Relaxed structures: Sn3Si

In Sn3Si, every Sn atom was replaced by C or Pb. Each began in the structure of Sn3Si, and the atoms and the lattice relaxed within its symmetry.

Pb3Si (R3m), held on the lattice of Sn3Si, relaxed in PBE (VASP):
{"group": "R3m", "cell": {"a": 4.491, "c": 22.126}, "sites": [["Pb", "3a", 0, 0, 0.0105], ["Pb", "3a", 0, 0, 0.4903], ["Pb", "3a", 0, 0, 0.6214], ["Si", "3a", 0, 0, 0.1278]]}
